Orthorhombic ZnPt4Ni2Pd2 from first principles

This crystal was built from MgPt4Pd4 (I4/mmm) by replacing 50% of the Pd by Ni in an ordered pattern, then replacing Mg by Zn.

Method
Structure relaxed by r2SCAN in our DFT code. Relaxed separately: the hybrid HSE06 (our DFT code) and PBEsol (our DFT code).

Computing times, on virtual CPUs of a shared AMD EPYC server
Method | k-points | One run
r2SCAN (our DFT code) | 9×9×9 | 2.8 min on 4 CPUs
r2SCAN (VASP) | 9×9×9 | not given
PBEsol (our DFT code) | 9×9×9 | 2.6 min on 2 CPUs
TM (VASP) | 9×9×9 | not given
r2SCAN+rVV10 (our DFT code) | 9×9×9 | 2.5 min on 2 CPUs
HSE06 (our DFT code) | 9×9×9 | 4 min on 16 CPUs
PBEsol+DMFT (w2dynamics) | 10×10×10 | not given
One run is the wall time to compute the 9-atom cell from scratch, at fixed geometry with those k-points, plus any analysis of its bands, orbitals and charges, which differs between methods. DMFT's k-points and times are for primitive cells, which can have fewer atoms, and one run covers its bands and all the iterations of its loop.

r2SCAN tends to overstate a metal's moments. HSE06 tends to make a metal's bands too wide and its moments too large, so a GGA is often nearer to measurement. The density of states is a broadened average over interpolated bands, and can be 20% or more from the value at the Fermi level itself. Bulk ZnPt4Ni2Pd2 was computed with parallel spins. At its relaxed geometry under PBEsol, the lower of two antiparallel starts ends within 15 meV per magnetic atom, so the true order is left open. That test may not hold for r2SCAN, which finds much larger moments.

Structure
The crystal is orthorhombic, Imm2 (No. 44), with a = 3.857 Å, b = 8.144 Å, c = 8.071 Å. Its sites are Zn 2a (0, 0, 0.998); Ni 4d (0, 0.335, 0.670); Pd 4d (0, 0.335, 0.341); Pt 2a (0, 0, 0.666), 2a (0, 0, 0.315), 4d (0, 0.327, 0.000).

Properties
Property | Method and value
Formation energy (eV/atom) | r2SCAN gives −0.181, HSE06 gives −0.350, PBEsol gives −0.146
Spin moment per atom (μB) | r2SCAN gives 0.32, HSE06 gives 0.40, PBEsol gives 0.14
Volume per atom (Å³) | r2SCAN gives 14.09, HSE06 gives 14.34, PBEsol gives 13.72
Density of states at E_F (states/eV per atom) | r2SCAN gives 0.69, HSE06 gives 0.39, PBEsol gives 1.23

It has no band gap in r2SCAN, and the states at the Fermi level are mainly Pt d and Ni d. It has none in HSE06 either. Dynamical mean-field theory (PBEsol+DMFT in w2dynamics; U = 8.5 eV and J = 0.93 eV on Ni d; U = 5.1 eV and J = 0.7 eV on Pd d) describes the paramagnet at 600 K. Such results depend on U and J. The paramagnet is a Fermi liquid. It has a mass enhancement of 1.6 and no large unscreened d moment.

Stability
At 0 K, the machine-learned potential PET-OMat-S finds no imaginary vibration in a supercell of 72 atoms.